Relaxed structures: Si5CGe4

Hydrostatic pressure was applied to Si5CGe4. The atoms and the lattice relaxed at each pressure.

Si5CGe4 (I-4m2), relaxed in r2SCAN+SOC (our DFT code):
{"group": "I-4m2", "cell": {"a": 3.747, "c": 26.685}, "sites": [["C", "2c", 0, 0.5, 0.25], ["Ge", "4f", 0, 0.5, 0.0535], ["Ge", "4f", 0, 0.5, 0.6602], ["Si", "2a", 0, 0, 0], ["Si", "4e", 0, 0, 0.2135], ["Si", "4e", 0, 0, 0.3929]]}

Si5CGe4 (I-4m2), relaxed in rMS-RPBEl (VASP):
{"group": "I-4m2", "cell": {"a": 3.756, "c": 26.762}, "sites": [["C", "2c", 0, 0.5, 0.25], ["Ge", "4f", 0, 0.5, 0.0539], ["Ge", "4f", 0, 0.5, 0.6606], ["Si", "2a", 0, 0, 0], ["Si", "4e", 0, 0, 0.2138], ["Si", "4e", 0, 0, 0.3926]]}

Si5CGe4 (I-4m2), relaxed in HSE12s (our DFT code):
{"group": "I-4m2", "cell": {"a": 3.741, "c": 26.687}, "sites": [["C", "2c", 0, 0.5, 0.25], ["Ge", "4f", 0, 0.5, 0.0536], ["Ge", "4f", 0, 0.5, 0.6604], ["Si", "2a", 0, 0, 0], ["Si", "4e", 0, 0, 0.2139], ["Si", "4e", 0, 0, 0.3928]]}

Si5CGe4 (I-4m2), relaxed in LDA (CP2K):
{"group": "I-4m2", "cell": {"a": 3.702, "c": 26.366}, "sites": [["C", "2c", 0, 0.5, 0.25], ["Ge", "4f", 0, 0.5, 0.0537], ["Ge", "4f", 0, 0.5, 0.6606], ["Si", "2a", 0, 0, 0], ["Si", "4e", 0, 0, 0.2141], ["Si", "4e", 0, 0, 0.3926]]}

Si5CGe4 (I-4m2), at 3 GPa, relaxed in r2SCAN (our DFT code):
{"group": "I-4m2", "cell": {"a": 3.71, "c": 26.435}, "sites": [["C", "2c", 0, 0.5, 0.25], ["Ge", "4f", 0, 0.5, 0.0536], ["Ge", "4f", 0, 0.5, 0.6604], ["Si", "2a", 0, 0, 0], ["Si", "4e", 0, 0, 0.2139], ["Si", "4e", 0, 0, 0.3928]]}

Si5CGe4 (I-4m2), at 3 GPa, relaxed in PBEsol (our DFT code):
{"group": "I-4m2", "cell": {"a": 3.703, "c": 26.357}, "sites": [["C", "2c", 0, 0.5, 0.25], ["Ge", "4f", 0, 0.5, 0.0539], ["Ge", "4f", 0, 0.5, 0.6612], ["Si", "2a", 0, 0, 0], ["Si", "4e", 0, 0, 0.215], ["Si", "4e", 0, 0, 0.3922]]}

Si5CGe4 (I-4m2), at 3 GPa, relaxed in r2SCAN+SOC (our DFT code):
{"group": "I-4m2", "cell": {"a": 3.71, "c": 26.433}, "sites": [["C", "2c", 0, 0.5, 0.25], ["Ge", "4f", 0, 0.5, 0.0536], ["Ge", "4f", 0, 0.5, 0.6604], ["Si", "2a", 0, 0, 0], ["Si", "4e", 0, 0, 0.2139], ["Si", "4e", 0, 0, 0.3928]]}

Si5CGe4 (I-4m2), at 3 GPa, relaxed in rMS-RPBEl (VASP):
{"group": "I-4m2", "cell": {"a": 3.719, "c": 26.508}, "sites": [["C", "2c", 0, 0.5, 0.25], ["Ge", "4f", 0, 0.5, 0.054], ["Ge", "4f", 0, 0.5, 0.6608], ["Si", "2a", 0, 0, 0], ["Si", "4e", 0, 0, 0.2142], ["Si", "4e", 0, 0, 0.3924]]}

Si5CGe4 (I-4m2), at 3 GPa, relaxed in HSE06 (our DFT code):
{"group": "I-4m2", "cell": {"a": 3.709, "c": 26.463}, "sites": [["C", "2c", 0, 0.5, 0.25], ["Ge", "4f", 0, 0.5, 0.0537], ["Ge", "4f", 0, 0.5, 0.6606], ["Si", "2a", 0, 0, 0], ["Si", "4e", 0, 0, 0.2142], ["Si", "4e", 0, 0, 0.3927]]}

Si5CGe4 (I-4m2), at 3 GPa, relaxed in HSE12s (our DFT code):
{"group": "I-4m2", "cell": {"a": 3.706, "c": 26.443}, "sites": [["C", "2c", 0, 0.5, 0.25], ["Ge", "4f", 0, 0.5, 0.0537], ["Ge", "4f", 0, 0.5, 0.6606], ["Si", "2a", 0, 0, 0], ["Si", "4e", 0, 0, 0.2142], ["Si", "4e", 0, 0, 0.3927]]}

Si5CGe4 (I-4m2), at 6 GPa, relaxed in r2SCAN (our DFT code):
{"group": "I-4m2", "cell": {"a": 3.678, "c": 26.211}, "sites": [["C", "2c", 0, 0.5, 0.25], ["Ge", "4f", 0, 0.5, 0.0537], ["Ge", "4f", 0, 0.5, 0.6606], ["Si", "2a", 0, 0, 0], ["Si", "4e", 0, 0, 0.2142], ["Si", "4e", 0, 0, 0.3927]]}

Si5CGe4 (I-4m2), at 6 GPa, relaxed in PBEsol (our DFT code):
{"group": "I-4m2", "cell": {"a": 3.67, "c": 26.123}, "sites": [["C", "2c", 0, 0.5, 0.25], ["Ge", "4f", 0, 0.5, 0.0539], ["Ge", "4f", 0, 0.5, 0.6614], ["Si", "2a", 0, 0, 0], ["Si", "4e", 0, 0, 0.2154], ["Si", "4e", 0, 0, 0.3921]]}

Si5CGe4 (I-4m2), at 6 GPa, relaxed in r2SCAN+SOC (our DFT code):
{"group": "I-4m2", "cell": {"a": 3.678, "c": 26.209}, "sites": [["C", "2c", 0, 0.5, 0.25], ["Ge", "4f", 0, 0.5, 0.0537], ["Ge", "4f", 0, 0.5, 0.6606], ["Si", "2a", 0, 0, 0], ["Si", "4e", 0, 0, 0.2142], ["Si", "4e", 0, 0, 0.3927]]}

Si5CGe4 (I-4m2), at 6 GPa, relaxed in rMS-RPBEl (VASP):
{"group": "I-4m2", "cell": {"a": 3.686, "c": 26.29}, "sites": [["C", "2c", 0, 0.5, 0.25], ["Ge", "4f", 0, 0.5, 0.0541], ["Ge", "4f", 0, 0.5, 0.6609], ["Si", "2a", 0, 0, 0], ["Si", "4e", 0, 0, 0.2145], ["Si", "4e", 0, 0, 0.3923]]}

Si5CGe4 (I-4m2), at 6 GPa, relaxed in HSE06 (our DFT code):
{"group": "I-4m2", "cell": {"a": 3.677, "c": 26.24}, "sites": [["C", "2c", 0, 0.5, 0.25], ["Ge", "4f", 0, 0.5, 0.0537], ["Ge", "4f", 0, 0.5, 0.6608], ["Si", "2a", 0, 0, 0], ["Si", "4e", 0, 0, 0.2145], ["Si", "4e", 0, 0, 0.3925]]}

Si5CGe4 (I-4m2), at 6 GPa, relaxed in HSE12s (our DFT code):
{"group": "I-4m2", "cell": {"a": 3.674, "c": 26.226}, "sites": [["C", "2c", 0, 0.5, 0.25], ["Ge", "4f", 0, 0.5, 0.0537], ["Ge", "4f", 0, 0.5, 0.6608], ["Si", "2a", 0, 0, 0], ["Si", "4e", 0, 0, 0.2145], ["Si", "4e", 0, 0, 0.3925]]}

Si5CGe4 (I-4m2), at 12 GPa, relaxed in r2SCAN (our DFT code):
{"group": "I-4m2", "cell": {"a": 3.623, "c": 25.825}, "sites": [["C", "2c", 0, 0.5, 0.25], ["Ge", "4f", 0, 0.5, 0.0538], ["Ge", "4f", 0, 0.5, 0.6609], ["Si", "2a", 0, 0, 0], ["Si", "4e", 0, 0, 0.2148], ["Si", "4e", 0, 0, 0.3924]]}

Si5CGe4 (I-4m2), at 12 GPa, relaxed in PBEsol (our DFT code):
{"group": "I-4m2", "cell": {"a": 3.614, "c": 25.722}, "sites": [["C", "2c", 0, 0.5, 0.25], ["Ge", "4f", 0, 0.5, 0.0541], ["Ge", "4f", 0, 0.5, 0.6617], ["Si", "2a", 0, 0, 0], ["Si", "4e", 0, 0, 0.216], ["Si", "4e", 0, 0, 0.3918]]}

Si5CGe4 (I-4m2), at 12 GPa, relaxed in r2SCAN+SOC (our DFT code):
{"group": "I-4m2", "cell": {"a": 3.623, "c": 25.823}, "sites": [["C", "2c", 0, 0.5, 0.25], ["Ge", "4f", 0, 0.5, 0.0538], ["Ge", "4f", 0, 0.5, 0.6609], ["Si", "2a", 0, 0, 0], ["Si", "4e", 0, 0, 0.2148], ["Si", "4e", 0, 0, 0.3924]]}

Si5CGe4 (I-4m2), at 12 GPa, relaxed in rMS-RPBEl (VASP):
{"group": "I-4m2", "cell": {"a": 3.629, "c": 25.891}, "sites": [["C", "2c", 0, 0.5, 0.25], ["Ge", "4f", 0, 0.5, 0.054], ["Ge", "4f", 0, 0.5, 0.6612], ["Si", "2a", 0, 0, 0], ["Si", "4e", 0, 0, 0.2151], ["Si", "4e", 0, 0, 0.3922]]}

Si5CGe4 (I-4m2), at 12 GPa, relaxed in HSE06 (our DFT code):
{"group": "I-4m2", "cell": {"a": 3.623, "c": 25.855}, "sites": [["C", "2c", 0, 0.5, 0.25], ["Ge", "4f", 0, 0.5, 0.0538], ["Ge", "4f", 0, 0.5, 0.6611], ["Si", "2a", 0, 0, 0], ["Si", "4e", 0, 0, 0.2151], ["Si", "4e", 0, 0, 0.3923]]}

Si5CGe4 (I-4m2), at 12 GPa, relaxed in HSE12s (our DFT code):
{"group": "I-4m2", "cell": {"a": 3.621, "c": 25.848}, "sites": [["C", "2c", 0, 0.5, 0.25], ["Ge", "4f", 0, 0.5, 0.0538], ["Ge", "4f", 0, 0.5, 0.6611], ["Si", "2a", 0, 0, 0], ["Si", "4e", 0, 0, 0.2151], ["Si", "4e", 0, 0, 0.3923]]}

Si5CGe4 (I-4m2), at 12 GPa, relaxed in LDA (CP2K):
{"group": "I-4m2", "cell": {"a": 3.582, "c": 25.526}, "sites": [["C", "2c", 0, 0.5, 0.25], ["Ge", "4f", 0, 0.5, 0.0539], ["Ge", "4f", 0, 0.5, 0.6612], ["Si", "2a", 0, 0, 0], ["Si", "4e", 0, 0, 0.2153], ["Si", "4e", 0, 0, 0.3922]]}
